Relaxed structures: MnZnO2

In MnZnO2, every Mn atom was replaced by Fe, Co or Ni. Each began in the structure of MnZnO2, and the atoms and the lattice relaxed within its symmetry.

FeZnO2 (P-6m2), held on the lattice of MnZnO2, spin-polarized, relaxed in PBEsol (VASP):
{"group": "P-6m2", "cell": {"a": 3.551, "c": 4.368}, "sites": [["Fe", "1f", "2/3", "1/3", 0.5], ["O", "1d", "1/3", "2/3", 0.5], ["O", "1e", "2/3", "1/3", 0], ["Zn", "1c", "1/3", "2/3", 0]]}
